Relaxed structures from a DFT study of P on C's site in C (Fd-3m)

They can include metastable forms and reference structures, such as a clean host or a free molecule. Learned potentials proposed many of the starting structures, and made any amorphous part.

A periodic cell (C127P, charge -1), relaxed in HSE06:
128
Lattice="7.1195 -7.1195 0 7.1195 0 7.1195 0 -7.1195 7.1195" pbc="T T T"
C 4.876 -3.977 1.33
C 3.143 -2.245 1.331
C 6.571 -5.669 1.396
C 1.45 -0.553 1.393
C 7.581 -8.476 2.238
C 5.759 -6.654 2.241
C 4 -4.886 2.227
C 2.234 -3.12 2.228
C 6.685 -7.553 3.098
C 4.88 -5.776 3.124
C 8.451 -5.786 3.099
C 3.118 -4.002 3.117
C 6.674 -3.981 3.124
C 1.345 -2.241 3.124
C 4.9 -2.223 3.117
C 3.137 -0.446 3.123
C 7.574 -10.23 4.008
C 9.35 -8.453 4.006
C 5.79 -8.447 3.999
C 4.007 -6.664 4.009
C 7.566 -6.67 3.995
C 2.231 -4.887 4.011
C 5.784 -4.886 4.006
C 4.006 -3.112 4.008
C 6.681 -9.335 4.893
C 4.903 -7.558 4.894
C 8.458 -7.559 4.891
C 3.137 -5.776 4.894
C 6.679 -5.781 4.89
C 10.235 -5.783 4.893
C 1.345 -3.98 4.893
C 4.901 -3.999 4.9
C 8.456 -4.005 4.893
C 3.118 -2.22 4.898
C 6.673 -2.24 4.893
C 4.88 -0.446 4.893
C 7.581 -11.984 5.779
C 5.79 -10.223 5.784
C 9.354 -10.221 5.788
C 11.118 -8.456 5.79
C 4.015 -8.448 5.784
C 7.57 -8.447 5.784
C 2.257 -6.655 5.778
C 5.791 -6.668 5.784
C 9.345 -6.673 5.784
C 4.016 -4.883 5.79
C 7.565 -4.893 5.784
C 5.78 -3.121 5.79
C 1.45 -5.67 6.623
C 6.572 -0.552 6.62
C 6.678 -11.105 6.679
C 4.903 -9.337 6.676
C 8.461 -9.334 6.679
C 3.136 -7.561 6.68
C 6.681 -7.558 6.675
C 10.234 -7.561 6.679
C 4.906 -5.779 6.679
C 8.457 -5.783 6.675
C 12.004 -5.781 6.681
C 3.143 -3.977 6.687
C 6.678 -4.007 6.68
C 10.236 -4.004 6.676
C 4.876 -2.244 6.687
C 8.46 -2.239 6.681
P 7.564 -13.79 7.569
C 5.748 -11.971 7.567
C 9.387 -11.97 7.568
C 4.009 -10.231 7.567
C 7.569 -10.218 7.568
C 11.129 -10.229 7.568
C 2.269 -8.492 7.568
C 12.868 -8.489 7.569
C 5.79 -8.449 7.566
C 9.345 -8.448 7.57
C 4.018 -6.67 7.568
C 7.567 -6.671 7.568
C 11.115 -6.67 7.569
C 5.789 -4.892 7.571
C 9.345 -4.894 7.566
C 7.569 -3.124 7.569
C 8.46 -11.103 8.457
C 6.679 -9.335 8.456
C 10.236 -9.337 8.46
C 4.906 -7.562 8.457
C 8.457 -7.559 8.46
C 12.004 -7.56 8.456
C 3.135 -5.78 8.456
C 6.681 -5.783 8.46
C 10.233 -5.78 8.458
C 4.902 -4.003 8.46
C 8.461 -4.008 8.458
C 6.679 -2.236 8.457
C 5.78 -10.22 9.346
C 4.016 -8.458 9.346
C 9.376 -13.806 9.358
C 7.55 -11.98 9.359
C 11.134 -12.013 9.352
C 9.344 -10.221 9.352
C 12.91 -10.238 9.352
C 7.565 -8.448 9.352
C 11.12 -8.447 9.351
C 5.791 -6.673 9.352
C 9.344 -6.67 9.353
C 7.569 -4.895 9.353
C 10.238 -11.121 10.235
C 8.455 -9.336 10.244
C 12.019 -9.34 10.235
C 6.679 -7.56 10.246
C 10.235 -7.558 10.244
C 4.903 -5.784 10.244
C 8.459 -5.781 10.245
C 6.681 -4.005 10.243
C 11.126 -13.797 11.127
C 9.343 -12.014 11.118
C 12.911 -12.015 11.138
C 7.558 -10.23 11.128
C 11.127 -10.23 11.128
C 5.783 -8.455 11.129
C 9.342 -8.447 11.138
C 7.567 -6.671 11.139
C 12.019 -11.122 12.02
C 10.238 -9.34 12.02
C 8.45 -7.555 12.037
C 6.686 -5.789 12.039
C 12.879 -13.807 12.896
C 11.12 -12.014 12.904
C 9.344 -10.239 12.904
C 7.55 -8.482 12.897

A periodic cell (C127P, charge +1), relaxed in DD-RSH-CAM:
128
Lattice="7.1195 -7.1195 0 7.1195 0 7.1195 0 -7.1195 7.1195" pbc="T T T"
C 4.881 -3.99 1.333
C 3.13 -2.238 1.336
C 6.585 -5.697 1.424
C 1.425 -0.535 1.424
C 3.998 -4.893 2.225
C 2.225 -3.12 2.226
C 7.564 -8.484 2.254
C 5.753 -6.674 2.255
C 6.675 -7.565 3.125
C 4.881 -5.783 3.128
C 8.455 -5.784 3.124
C 3.116 -4.005 3.114
C 6.675 -3.99 3.128
C 1.337 -2.238 3.128
C 4.896 -2.224 3.114
C 3.129 -0.446 3.128
C 7.563 -10.234 4.003
C 5.781 -8.455 4.007
C 9.345 -8.456 4.01
C 4.004 -6.675 4.003
C 7.563 -6.674 4.011
C 2.225 -4.892 3.998
C 5.782 -4.893 4.009
C 4.004 -3.114 4.004
C 6.676 -9.342 4.894
C 4.896 -7.564 4.895
C 8.455 -7.565 4.897
C 3.13 -5.783 4.878
C 6.674 -5.783 4.898
C 10.233 -5.785 4.894
C 1.336 -3.99 4.88
C 4.896 -4.005 4.895
C 8.455 -4.005 4.895
C 3.116 -2.224 4.895
C 6.675 -2.239 4.878
C 4.881 -0.444 4.88
C 7.565 -11.984 5.754
C 5.781 -10.229 5.781
C 9.344 -10.228 5.782
C 4.007 -8.456 5.783
C 7.563 -8.453 5.785
C 11.118 -8.455 5.783
C 2.254 -6.671 5.753
C 5.784 -6.675 5.785
C 9.341 -6.674 5.785
C 4.008 -4.893 5.782
C 7.563 -4.895 5.785
C 5.782 -3.119 5.782
C 1.425 -5.694 6.583
C 6.586 -0.533 6.585
C 6.673 -11.113 6.672
C 4.896 -9.343 6.674
C 8.455 -9.341 6.673
C 3.125 -7.565 6.673
C 6.676 -7.564 6.674
C 10.231 -7.564 6.673
C 4.899 -5.783 6.673
C 8.454 -5.785 6.675
C 12.004 -5.782 6.673
C 3.13 -3.989 6.673
C 6.674 -4.007 6.673
C 10.234 -4.005 6.674
C 4.881 -2.24 6.674
C 8.455 -2.234 6.673
P 7.564 -13.793 7.563
C 5.754 -11.984 7.565
C 9.373 -11.983 7.56
C 4.002 -10.233 7.564
C 7.563 -10.228 7.563
C 11.122 -10.233 7.565
C 2.253 -8.484 7.567
C 5.784 -8.453 7.563
C 9.342 -8.452 7.564
C 12.872 -8.484 7.562
C 4.01 -6.674 7.563
C 7.563 -6.674 7.564
C 11.117 -6.674 7.563
C 5.785 -4.896 7.564
C 9.341 -4.895 7.563
C 7.563 -3.121 7.563
C 8.456 -11.113 8.454
C 6.674 -9.341 8.453
C 10.233 -9.342 8.454
C 4.898 -7.564 8.454
C 8.454 -7.564 8.453
C 12.004 -7.565 8.454
C 3.126 -5.783 8.454
C 6.676 -5.785 8.454
C 10.232 -5.783 8.453
C 4.896 -4.006 8.453
C 8.455 -4.007 8.454
C 6.674 -2.236 8.454
C 11.126 -12.012 9.345
C 5.782 -10.229 9.344
C 9.344 -10.23 9.345
C 12.901 -10.237 9.345
C 4.01 -8.455 9.345
C 7.563 -8.453 9.341
C 11.119 -8.455 9.345
C 5.784 -6.674 9.342
C 9.342 -6.674 9.341
C 7.563 -4.895 9.343
C 9.373 -13.796 9.374
C 7.561 -11.983 9.373
C 10.235 -11.124 10.234
C 8.454 -9.342 10.232
C 12.014 -9.345 10.234
C 6.675 -7.564 10.23
C 10.233 -7.564 10.232
C 4.896 -5.784 10.232
C 8.456 -5.784 10.23
C 6.675 -4.005 10.232
C 11.123 -13.793 11.123
C 9.343 -12.013 11.127
C 12.901 -12.012 11.119
C 7.564 -10.234 11.123
C 11.122 -10.234 11.124
C 5.782 -8.455 11.118
C 9.344 -8.456 11.12
C 7.563 -6.673 11.118
C 12.014 -11.123 12.013
C 10.235 -9.344 12.014
C 8.456 -7.565 12.003
C 6.673 -5.782 12.003
C 12.873 -13.795 12.874
C 11.118 -12.013 12.901
C 9.344 -10.237 12.903
C 7.56 -8.483 12.873

A periodic cell (C127P, net moment 1 μB), relaxed in DD-RSH-CAM:
128
Lattice="7.1195 -7.1195 0 7.1195 0 7.1195 0 -7.1195 7.1195" pbc="T T T"
C 4.875 -3.984 1.329
C 3.134 -2.244 1.33
C 6.578 -5.681 1.406
C 1.438 -0.545 1.402
C 7.572 -8.48 2.241
C 5.756 -6.663 2.244
C 3.996 -4.891 2.223
C 2.227 -3.122 2.225
C 6.678 -7.56 3.107
C 4.878 -5.781 3.124
C 8.451 -5.787 3.109
C 3.114 -4.005 3.114
C 6.673 -3.987 3.124
C 1.339 -2.241 3.124
C 4.896 -2.224 3.113
C 3.13 -0.447 3.123
C 7.566 -10.234 4.003
C 5.785 -8.452 4
C 9.345 -8.457 4.005
C 4.003 -6.671 4.004
C 7.562 -6.673 4.001
C 2.225 -4.892 4.003
C 5.78 -4.892 4.005
C 4.003 -3.115 4.004
C 6.676 -9.341 4.891
C 4.898 -7.562 4.892
C 8.455 -7.564 4.891
C 3.13 -5.782 4.885
C 6.675 -5.784 4.891
C 10.232 -5.785 4.891
C 1.339 -3.987 4.884
C 4.897 -4.004 4.894
C 8.453 -4.007 4.891
C 3.114 -2.224 4.894
C 6.673 -2.242 4.883
C 4.878 -0.447 4.883
C 7.572 -11.987 5.767
C 5.784 -10.229 5.781
C 9.347 -10.227 5.783
C 4.008 -8.453 5.782
C 7.564 -8.451 5.782
C 11.116 -8.458 5.784
C 2.252 -6.664 5.765
C 5.786 -6.673 5.782
C 9.341 -6.675 5.782
C 4.01 -4.89 5.784
C 7.563 -4.896 5.782
C 5.778 -3.122 5.784
C 1.437 -5.684 6.607
C 6.577 -0.547 6.601
C 6.674 -11.112 6.674
C 4.897 -9.342 6.673
C 8.456 -9.339 6.673
C 3.128 -7.565 6.675
C 6.677 -7.563 6.673
C 10.231 -7.564 6.674
C 4.9 -5.783 6.673
C 8.454 -5.785 6.673
C 12.003 -5.784 6.675
C 3.134 -3.985 6.678
C 6.674 -4.009 6.674
C 10.233 -4.007 6.673
C 4.875 -2.245 6.678
C 8.456 -2.238 6.674
P 7.553 -13.797 7.564
C 5.749 -11.977 7.566
C 9.379 -11.977 7.561
C 4.003 -10.234 7.564
C 7.563 -10.225 7.563
C 11.123 -10.233 7.564
C 2.26 -8.489 7.566
C 5.785 -8.452 7.562
C 9.341 -8.452 7.564
C 12.868 -8.489 7.561
C 4.012 -6.674 7.564
C 7.563 -6.674 7.564
C 11.115 -6.674 7.563
C 5.785 -4.896 7.565
C 9.341 -4.896 7.563
C 7.564 -3.124 7.563
C 8.456 -11.109 8.453
C 6.675 -9.339 8.453
C 10.233 -9.341 8.454
C 4.9 -7.565 8.454
C 8.454 -7.563 8.455
C 12.003 -7.564 8.452
C 3.128 -5.783 8.452
C 6.676 -5.785 8.455
C 10.231 -5.784 8.453
C 4.897 -4.006 8.454
C 8.456 -4.009 8.454
C 6.674 -2.236 8.452
C 11.127 -12.014 9.345
C 5.778 -10.226 9.343
C 9.342 -10.228 9.346
C 12.904 -10.239 9.345
C 4.01 -8.458 9.343
C 7.562 -8.452 9.345
C 11.118 -8.453 9.345
C 5.786 -6.675 9.345
C 9.341 -6.673 9.345
C 7.564 -4.897 9.346
C 9.373 -13.804 9.362
C 7.552 -11.982 9.364
C 10.235 -11.124 10.233
C 8.454 -9.341 10.236
C 12.015 -9.343 10.232
C 6.675 -7.564 10.236
C 10.232 -7.562 10.235
C 4.897 -5.785 10.235
C 8.455 -5.785 10.236
C 6.676 -4.007 10.235
C 11.122 -13.797 11.123
C 9.341 -12.015 11.12
C 12.904 -12.016 11.127
C 7.559 -10.234 11.123
C 11.123 -10.233 11.123
C 5.781 -8.457 11.122
C 9.341 -8.452 11.127
C 7.562 -6.674 11.127
C 12.015 -11.124 12.014
C 10.235 -9.344 12.015
C 8.451 -7.562 12.018
C 6.678 -5.788 12.02
C 12.874 -13.805 12.882
C 11.118 -12.015 12.901
C 9.342 -10.24 12.901
C 7.552 -8.484 12.883

A periodic cell (C127P, charge -1, net moment 2 μB), relaxed in DD-RSH-CAM:
128
Lattice="7.1195 -7.1195 0 7.1195 0 7.1195 0 -7.1195 7.1195" pbc="T T T"
C 4.879 -3.979 1.337
C 3.125 -2.238 1.329
C 6.599 -5.653 1.449
C 1.417 -0.529 1.403
C 7.567 -8.471 2.238
C 4.001 -4.888 2.229
C 2.223 -3.12 2.226
C 5.766 -6.652 2.251
C 6.679 -7.555 3.112
C 4.879 -5.775 3.134
C 8.452 -5.778 3.121
C 3.113 -4.004 3.113
C 6.678 -3.979 3.136
C 1.334 -2.239 3.125
C 4.895 -2.223 3.112
C 3.121 -0.443 3.122
C 7.565 -10.234 4.004
C 9.342 -8.457 4.007
C 5.785 -8.45 4.003
C 4.002 -6.669 4.007
C 7.562 -6.67 4.006
C 2.222 -4.891 4.001
C 5.779 -4.887 4.011
C 4.003 -3.114 4.004
C 6.675 -9.341 4.894
C 4.896 -7.562 4.894
C 8.455 -7.562 4.894
C 3.122 -5.785 4.886
C 6.675 -5.781 4.895
C 10.238 -5.786 4.896
C 1.334 -3.989 4.883
C 4.896 -4.006 4.896
C 8.456 -4.007 4.893
C 3.113 -2.224 4.895
C 6.678 -2.249 4.872
C 4.879 -0.454 4.873
C 7.567 -11.996 5.77
C 5.786 -10.23 5.786
C 9.342 -10.229 5.782
C 4.004 -8.452 5.783
C 7.565 -8.452 5.783
C 11.12 -8.46 5.779
C 2.241 -6.666 5.766
C 5.784 -6.671 5.784
C 9.347 -6.675 5.785
C 4.004 -4.892 5.783
C 7.563 -4.896 5.783
C 5.779 -3.124 5.779
C 1.417 -5.699 6.605
C 6.599 -0.575 6.558
C 6.677 -11.115 6.682
C 4.895 -9.342 6.674
C 8.457 -9.339 6.675
C 3.117 -7.563 6.676
C 6.676 -7.562 6.674
C 10.24 -7.564 6.675
C 4.896 -5.783 6.674
C 8.457 -5.785 6.673
C 12.026 -5.792 6.682
C 3.125 -3.991 6.679
C 6.675 -4.009 6.672
C 10.239 -4.009 6.674
C 4.88 -2.249 6.67
C 8.454 -2.241 6.667
C 12.882 -8.49 7.545
P 7.485 -13.794 7.564
C 5.763 -11.978 7.583
C 9.364 -11.988 7.559
C 4.003 -10.232 7.567
C 7.563 -10.225 7.567
C 11.122 -10.235 7.561
C 2.245 -8.48 7.569
C 5.784 -8.452 7.564
C 9.347 -8.451 7.564
C 4.003 -6.674 7.563
C 7.564 -6.674 7.564
C 11.128 -6.674 7.564
C 5.784 -4.896 7.563
C 9.347 -4.897 7.563
C 7.563 -3.123 7.56
C 12.026 -7.556 8.445
C 6.677 -2.233 8.444
C 8.454 -11.107 8.46
C 6.675 -9.339 8.455
C 10.239 -9.339 8.453
C 4.896 -7.565 8.453
C 8.457 -7.563 8.454
C 3.117 -5.785 8.45
C 6.676 -5.786 8.454
C 10.24 -5.784 8.452
C 4.895 -4.006 8.453
C 8.456 -4.009 8.452
C 11.123 -12.015 9.344
C 5.779 -10.224 9.348
C 9.344 -10.226 9.345
C 12.905 -10.238 9.341
C 4.004 -8.456 9.343
C 7.563 -8.453 9.344
C 11.128 -8.448 9.341
C 5.784 -6.676 9.343
C 9.347 -6.672 9.342
C 7.565 -4.896 9.344
C 9.361 -13.801 9.36
C 7.553 -11.962 9.389
C 10.236 -11.123 10.232
C 8.456 -9.341 10.234
C 12.019 -9.342 10.23
C 6.675 -7.567 10.232
C 10.238 -7.562 10.231
C 4.896 -5.786 10.234
C 8.455 -5.786 10.233
C 6.675 -4.007 10.233
C 11.121 -13.799 11.12
C 9.344 -12.014 11.125
C 12.905 -12.018 11.124
C 7.558 -10.234 11.123
C 11.126 -10.233 11.123
C 5.779 -8.461 11.115
C 9.345 -8.454 11.121
C 7.562 -6.678 11.122
C 12.019 -11.126 12.016
C 10.236 -9.345 12.015
C 8.452 -7.57 12.006
C 6.679 -5.793 12.015
C 12.885 -13.816 12.876
C 11.128 -12.019 12.906
C 9.344 -10.241 12.902
C 7.553 -8.505 12.857

A periodic cell (C127P, charge -1), relaxed in DD-RSH-CAM:
128
Lattice="7.1195 -7.1195 0 7.1195 0 7.1195 0 -7.1195 7.1195" pbc="T T T"
C 4.877 -3.977 1.33
C 3.143 -2.244 1.331
C 6.574 -5.672 1.399
C 1.448 -0.551 1.395
C 7.58 -8.476 2.24
C 5.759 -6.654 2.243
C 4 -4.886 2.227
C 2.233 -3.119 2.229
C 6.685 -7.554 3.101
C 4.88 -5.776 3.124
C 8.451 -5.785 3.101
C 3.118 -4.002 3.117
C 6.674 -3.981 3.124
C 1.345 -2.241 3.125
C 4.9 -2.223 3.117
C 3.137 -0.446 3.123
C 7.574 -10.23 4.008
C 9.349 -8.453 4.007
C 5.79 -8.447 4
C 4.007 -6.664 4.009
C 7.566 -6.67 3.997
C 2.23 -4.887 4.011
C 5.784 -4.886 4.007
C 4.006 -3.112 4.008
C 6.682 -9.336 4.894
C 4.903 -7.558 4.894
C 8.458 -7.559 4.892
C 3.137 -5.776 4.894
C 6.68 -5.781 4.891
C 10.235 -5.783 4.894
C 1.345 -3.98 4.892
C 4.901 -3.999 4.9
C 8.456 -4.005 4.893
C 3.118 -2.22 4.899
C 6.674 -2.24 4.892
C 4.88 -0.446 4.892
C 7.58 -11.984 5.777
C 5.79 -10.223 5.784
C 9.353 -10.222 5.788
C 11.119 -8.455 5.79
C 4.014 -8.448 5.784
C 7.569 -8.447 5.784
C 2.257 -6.655 5.776
C 5.79 -6.668 5.785
C 9.345 -6.672 5.784
C 4.016 -4.883 5.79
C 7.565 -4.893 5.784
C 5.78 -3.121 5.789
C 1.448 -5.672 6.621
C 6.574 -0.55 6.618
C 6.679 -11.105 6.679
C 4.903 -9.338 6.677
C 8.461 -9.334 6.679
C 3.135 -7.561 6.68
C 6.681 -7.558 6.676
C 10.234 -7.561 6.679
C 4.905 -5.779 6.679
C 8.457 -5.783 6.676
C 12.005 -5.781 6.681
C 3.142 -3.977 6.686
C 6.678 -4.007 6.68
C 10.236 -4.004 6.677
C 4.877 -2.243 6.687
C 8.46 -2.238 6.681
P 7.564 -13.79 7.569
C 5.749 -11.972 7.568
C 9.386 -11.971 7.567
C 4.009 -10.231 7.568
C 7.569 -10.219 7.568
C 11.129 -10.229 7.567
C 2.267 -8.491 7.568
C 12.869 -8.488 7.568
C 5.79 -8.449 7.567
C 9.345 -8.448 7.57
C 4.018 -6.67 7.568
C 7.567 -6.671 7.568
C 11.116 -6.67 7.569
C 5.789 -4.892 7.57
C 9.345 -4.893 7.566
C 7.568 -3.123 7.569
C 8.46 -11.103 8.457
C 6.679 -9.335 8.456
C 10.236 -9.337 8.459
C 4.905 -7.562 8.457
C 8.457 -7.559 8.46
C 12.005 -7.56 8.455
C 3.134 -5.78 8.456
C 6.681 -5.783 8.46
C 10.234 -5.78 8.458
C 4.902 -4.003 8.46
C 8.461 -4.008 8.458
C 6.679 -2.235 8.457
C 5.78 -10.22 9.347
C 4.016 -8.458 9.346
C 9.376 -13.806 9.36
C 7.55 -11.98 9.36
C 11.134 -12.013 9.352
C 9.344 -10.222 9.352
C 12.91 -10.238 9.351
C 7.565 -8.448 9.352
C 11.12 -8.447 9.351
C 5.79 -6.673 9.352
C 9.344 -6.669 9.352
C 7.569 -4.895 9.353
C 10.238 -11.121 10.235
C 8.456 -9.336 10.243
C 12.019 -9.34 10.235
C 6.679 -7.56 10.245
C 10.235 -7.558 10.243
C 4.902 -5.784 10.243
C 8.459 -5.781 10.244
C 6.681 -4.005 10.243
C 11.126 -13.797 11.127
C 9.343 -12.013 11.119
C 12.91 -12.014 11.137
C 7.558 -10.23 11.128
C 11.126 -10.23 11.128
C 5.783 -8.455 11.129
C 9.342 -8.447 11.136
C 7.567 -6.671 11.138
C 12.019 -11.122 12.02
C 10.238 -9.34 12.02
C 8.45 -7.555 12.035
C 6.686 -5.788 12.036
C 12.879 -13.806 12.894
C 11.12 -12.014 12.905
C 9.344 -10.238 12.904
C 7.55 -8.481 12.895
